Relaxed structures: In4N2PAs

In In4N2PAs, every In atom was replaced by B, Al or Ga. Each began in the structure of In4N2PAs, and the atoms and the lattice relaxed within its symmetry.

In4N2PAs (Pmm2), relaxed in LDA (VASP):
{"group": "Pmm2", "cell": {"a": 3.83, "b": 7.71, "c": 5.428}, "sites": [["As", "1a", 0, 0, 0.2477], ["In", "1c", 0.5, 0, 0.5578], ["In", "1d", 0.5, 0.5, 0.5375], ["In", "2g", 0, 0.2566, 0.9541], ["N", "2h", 0.5, 0.2539, 0.7495], ["P", "1b", 0, 0.5, 0.25]]}

In4N2PAs (Pmm2), relaxed in TM (VASP):
{"group": "Pmm2", "cell": {"a": 3.879, "b": 7.797, "c": 5.447}, "sites": [["As", "1a", 0, 0, 0.2475], ["In", "1c", 0.5, 0, 0.558], ["In", "1d", 0.5, 0.5, 0.5385], ["In", "2g", 0, 0.2572, 0.9529], ["N", "2h", 0.5, 0.254, 0.7496], ["P", "1b", 0, 0.5, 0.2509]]}

B4N2PAs (Pmm2), relaxed in PBEsol (our DFT code):
{"group": "Pmm2", "cell": {"a": 2.927, "b": 5.858, "c": 4.2}, "sites": [["As", "1a", 0, 0, 0.2515], ["B", "1c", 0.5, 0, 0.5612], ["B", "1d", 0.5, 0.5, 0.5386], ["B", "2g", 0, 0.258, 0.9504], ["N", "2h", 0.5, 0.2541, 0.75], ["P", "1b", 0, 0.5, 0.2478]]}

B4N2PAs (Pmm2), relaxed in LDA (VASP):
{"group": "Pmm2", "cell": {"a": 2.91, "b": 5.824, "c": 4.182}, "sites": [["As", "1a", 0, 0, 0.2515], ["B", "1c", 0.5, 0, 0.5627], ["B", "1d", 0.5, 0.5, 0.5391], ["B", "2g", 0, 0.2583, 0.9495], ["N", "2h", 0.5, 0.2543, 0.75], ["P", "1b", 0, 0.5, 0.2477]]}

B4N2PAs (Pmm2), relaxed in TM (VASP):
{"group": "Pmm2", "cell": {"a": 2.929, "b": 5.864, "c": 4.199}, "sites": [["As", "1a", 0, 0, 0.2515], ["B", "1c", 0.5, 0, 0.5616], ["B", "1d", 0.5, 0.5, 0.5369], ["B", "2g", 0, 0.2585, 0.9511], ["N", "2h", 0.5, 0.2545, 0.75], ["P", "1b", 0, 0.5, 0.2477]]}

Al4N2PAs (Pmm2), relaxed in r2SCAN (our DFT code):
{"group": "Pmm2", "cell": {"a": 3.494, "b": 7.038, "c": 4.944}, "sites": [["Al", "1c", 0.5, 0, 0.5701], ["Al", "1d", 0.5, 0.5, 0.5494], ["Al", "2g", 0, 0.257, 0.9419], ["As", "1a", 0, 0, 0.2477], ["N", "2h", 0.5, 0.254, 0.7497], ["P", "1b", 0, 0.5, 0.2495]]}

Al4N2PAs (Pmm2), relaxed in PBEsol (our DFT code):
{"group": "Pmm2", "cell": {"a": 3.457, "b": 7.051, "c": 4.969}, "sites": [["Al", "1c", 0.5, 0, 0.5786], ["Al", "1d", 0.5, 0.5, 0.5514], ["Al", "2g", 0, 0.2589, 0.9396], ["As", "1a", 0, 0, 0.2445], ["N", "2h", 0.5, 0.2544, 0.7488], ["P", "1b", 0, 0.5, 0.2487]]}

Al4N2PAs (Pmm2), relaxed in LDA (VASP):
{"group": "Pmm2", "cell": {"a": 3.435, "b": 7.009, "c": 4.943}, "sites": [["Al", "1c", 0.5, 0, 0.5788], ["Al", "1d", 0.5, 0.5, 0.5518], ["Al", "2g", 0, 0.2589, 0.9393], ["As", "1a", 0, 0, 0.2444], ["N", "2h", 0.5, 0.2544, 0.7488], ["P", "1b", 0, 0.5, 0.2487]]}

Al4N2PAs (Pmm2), relaxed in TM (VASP):
{"group": "Pmm2", "cell": {"a": 3.449, "b": 7.04, "c": 4.945}, "sites": [["Al", "1c", 0.5, 0, 0.5801], ["Al", "1d", 0.5, 0.5, 0.5516], ["Al", "2g", 0, 0.2592, 0.9389], ["As", "1a", 0, 0, 0.2445], ["N", "2h", 0.5, 0.2547, 0.7487], ["P", "1b", 0, 0.5, 0.2487]]}

Ga4N2PAs (Pmm2), relaxed in r2SCAN (our DFT code):
{"group": "Pmm2", "cell": {"a": 3.561, "b": 7.136, "c": 5.015}, "sites": [["As", "1a", 0, 0, 0.249], ["Ga", "1c", 0.5, 0, 0.5571], ["Ga", "1d", 0.5, 0.5, 0.5382], ["Ga", "2g", 0, 0.2566, 0.9529], ["N", "2h", 0.5, 0.2541, 0.7499], ["P", "1b", 0, 0.5, 0.2501]]}

Ga4N2PAs (Pmm2), relaxed in PBEsol (our DFT code):
{"group": "Pmm2", "cell": {"a": 3.544, "b": 7.127, "c": 5.025}, "sites": [["As", "1a", 0, 0, 0.2479], ["Ga", "1c", 0.5, 0, 0.5601], ["Ga", "1d", 0.5, 0.5, 0.5387], ["Ga", "2g", 0, 0.2573, 0.952], ["N", "2h", 0.5, 0.2543, 0.7497], ["P", "1b", 0, 0.5, 0.25]]}

Ga4N2PAs (Pmm2), relaxed in LDA (VASP):
{"group": "Pmm2", "cell": {"a": 3.511, "b": 7.068, "c": 4.986}, "sites": [["As", "1a", 0, 0, 0.2477], ["Ga", "1c", 0.5, 0, 0.5605], ["Ga", "1d", 0.5, 0.5, 0.539], ["Ga", "2g", 0, 0.2574, 0.9519], ["N", "2h", 0.5, 0.2543, 0.7496], ["P", "1b", 0, 0.5, 0.2498]]}
